Relaxed structures: MgScPdNi

In MgScPdNi, every Mg atom was replaced by Li, Zn or Cd. Each began in the structure of MgScPdNi, and the atoms and the lattice relaxed within its symmetry.

MgScPdNi (F-43m), relaxed in PBEsol (VASP):
{"group": "F-43m", "cell": {"a": 6.292}, "sites": [["Mg", "4b", 0, 0, 0.5], ["Ni", "4c", 0.25, 0.25, 0.25], ["Pd", "4d", 0.25, 0.25, 0.75], ["Sc", "4a", 0, 0, 0]]}

MgScPdNi (F-43m), relaxed in LDA (Quantum ESPRESSO):
{"group": "F-43m", "cell": {"a": 6.208}, "sites": [["Mg", "4b", 0, 0, 0.5], ["Ni", "4c", 0.25, 0.25, 0.25], ["Pd", "4d", 0.25, 0.25, 0.75], ["Sc", "4a", 0, 0, 0]]}

MgScPdNi (F-43m), relaxed in r2SCAN-L (VASP):
{"group": "F-43m", "cell": {"a": 6.343}, "sites": [["Mg", "4b", 0, 0, 0.5], ["Ni", "4c", 0.25, 0.25, 0.25], ["Pd", "4d", 0.25, 0.25, 0.75], ["Sc", "4a", 0, 0, 0]]}

MgScPdNi (F-43m), relaxed in HSE06 (VASP):
{"group": "F-43m", "cell": {"a": 6.347}, "sites": [["Mg", "4b", 0, 0, 0.5], ["Ni", "4c", 0.25, 0.25, 0.25], ["Pd", "4d", 0.25, 0.25, 0.75], ["Sc", "4a", 0, 0, 0]]}

MgScPdNi (F-43m), relaxed in WC (SIESTA):
{"group": "F-43m", "cell": {"a": 6.298}, "sites": [["Mg", "4b", 0, 0, 0.5], ["Ni", "4c", 0.25, 0.25, 0.25], ["Pd", "4d", 0.25, 0.25, 0.75], ["Sc", "4a", 0, 0, 0]]}

LiScPdNi (F-43m), relaxed in LDA (Quantum ESPRESSO):
{"group": "F-43m", "cell": {"a": 6.041}, "sites": [["Li", "4b", 0, 0, 0.5], ["Ni", "4c", 0.25, 0.25, 0.25], ["Pd", "4d", 0.25, 0.25, 0.75], ["Sc", "4a", 0, 0, 0]]}

LiScPdNi (F-43m), relaxed in r2SCAN (VASP):
{"group": "F-43m", "cell": {"a": 6.177}, "sites": [["Li", "4b", 0, 0, 0.5], ["Ni", "4c", 0.25, 0.25, 0.25], ["Pd", "4d", 0.25, 0.25, 0.75], ["Sc", "4a", 0, 0, 0]]}

LiScPdNi (F-43m), relaxed in r2SCAN-L (VASP):
{"group": "F-43m", "cell": {"a": 6.193}, "sites": [["Li", "4b", 0, 0, 0.5], ["Ni", "4c", 0.25, 0.25, 0.25], ["Pd", "4d", 0.25, 0.25, 0.75], ["Sc", "4a", 0, 0, 0]]}

LiScPdNi (F-43m), relaxed in HSE06 (VASP):
{"group": "F-43m", "cell": {"a": 6.192}, "sites": [["Li", "4b", 0, 0, 0.5], ["Ni", "4c", 0.25, 0.25, 0.25], ["Pd", "4d", 0.25, 0.25, 0.75], ["Sc", "4a", 0, 0, 0]]}

ZnScPdNi (F-43m), unstable to distortion according to a learned potential, relaxed in LDA (Quantum ESPRESSO):
{"group": "F-43m", "cell": {"a": 6.054}, "sites": [["Ni", "4c", 0.25, 0.25, 0.25], ["Pd", "4d", 0.25, 0.25, 0.75], ["Sc", "4a", 0, 0, 0], ["Zn", "4b", 0, 0, 0.5]]}

ZnScPdNi (F-43m), unstable to distortion according to a learned potential, relaxed in r2SCAN (VASP):
{"group": "F-43m", "cell": {"a": 6.177}, "sites": [["Ni", "4c", 0.25, 0.25, 0.25], ["Pd", "4d", 0.25, 0.25, 0.75], ["Sc", "4a", 0, 0, 0], ["Zn", "4b", 0, 0, 0.5]]}

ZnScPdNi (F-43m), unstable to distortion according to a learned potential, relaxed in r2SCAN-L (VASP):
{"group": "F-43m", "cell": {"a": 6.199}, "sites": [["Ni", "4c", 0.25, 0.25, 0.25], ["Pd", "4d", 0.25, 0.25, 0.75], ["Sc", "4a", 0, 0, 0], ["Zn", "4b", 0, 0, 0.5]]}

ZnScPdNi (F-43m), unstable to distortion according to a learned potential, relaxed in HSE06 (VASP):
{"group": "F-43m", "cell": {"a": 6.208}, "sites": [["Ni", "4c", 0.25, 0.25, 0.25], ["Pd", "4d", 0.25, 0.25, 0.75], ["Sc", "4a", 0, 0, 0], ["Zn", "4b", 0, 0, 0.5]]}

CdScPdNi (F-43m), relaxed in LDA (Quantum ESPRESSO):
{"group": "F-43m", "cell": {"a": 6.245}, "sites": [["Cd", "4b", 0, 0, 0.5], ["Ni", "4c", 0.25, 0.25, 0.25], ["Pd", "4d", 0.25, 0.25, 0.75], ["Sc", "4a", 0, 0, 0]]}

CdScPdNi (F-43m), relaxed in r2SCAN-L (VASP):
{"group": "F-43m", "cell": {"a": 6.411}, "sites": [["Cd", "4b", 0, 0, 0.5], ["Ni", "4c", 0.25, 0.25, 0.25], ["Pd", "4d", 0.25, 0.25, 0.75], ["Sc", "4a", 0, 0, 0]]}

CdScPdNi (F-43m), relaxed in HSE06 (VASP):
{"group": "F-43m", "cell": {"a": 6.405}, "sites": [["Cd", "4b", 0, 0, 0.5], ["Ni", "4c", 0.25, 0.25, 0.25], ["Pd", "4d", 0.25, 0.25, 0.75], ["Sc", "4a", 0, 0, 0]]}

CdScPdNi (F-43m), relaxed in WC (SIESTA):
{"group": "F-43m", "cell": {"a": 6.33}, "sites": [["Cd", "4b", 0, 0, 0.5], ["Ni", "4c", 0.25, 0.25, 0.25], ["Pd", "4d", 0.25, 0.25, 0.75], ["Sc", "4a", 0, 0, 0]]}

LiScPdNi (F-43m), held on the lattice of MgScPdNi, spin-polarized, relaxed in PBEsol (VASP):
{"group": "F-43m", "cell": {"a": 6.292}, "sites": [["Li", "4b", 0, 0, 0.5], ["Ni", "4c", 0.25, 0.25, 0.25], ["Pd", "4d", 0.25, 0.25, 0.75], ["Sc", "4a", 0, 0, 0]]}

LiScPdNi (F-43m), held on the lattice of MgScPdNi, spin-polarized, relaxed in LDA (Quantum ESPRESSO):
{"group": "F-43m", "cell": {"a": 6.209}, "sites": [["Li", "4b", 0, 0, 0.5], ["Ni", "4c", 0.25, 0.25, 0.25], ["Pd", "4d", 0.25, 0.25, 0.75], ["Sc", "4a", 0, 0, 0]]}

LiScPdNi (F-43m), held on the lattice of MgScPdNi, spin-polarized, relaxed in r2SCAN (VASP):
{"group": "F-43m", "cell": {"a": 6.331}, "sites": [["Li", "4b", 0, 0, 0.5], ["Ni", "4c", 0.25, 0.25, 0.25], ["Pd", "4d", 0.25, 0.25, 0.75], ["Sc", "4a", 0, 0, 0]]}

LiScPdNi (F-43m), held on the lattice of MgScPdNi, spin-polarized, relaxed in r2SCAN-L (VASP):
{"group": "F-43m", "cell": {"a": 6.343}, "sites": [["Li", "4b", 0, 0, 0.5], ["Ni", "4c", 0.25, 0.25, 0.25], ["Pd", "4d", 0.25, 0.25, 0.75], ["Sc", "4a", 0, 0, 0]]}

LiScPdNi (F-43m), held on the lattice of MgScPdNi, spin-polarized, relaxed in HSE06 (VASP):
{"group": "F-43m", "cell": {"a": 6.347}, "sites": [["Li", "4b", 0, 0, 0.5], ["Ni", "4c", 0.25, 0.25, 0.25], ["Pd", "4d", 0.25, 0.25, 0.75], ["Sc", "4a", 0, 0, 0]]}
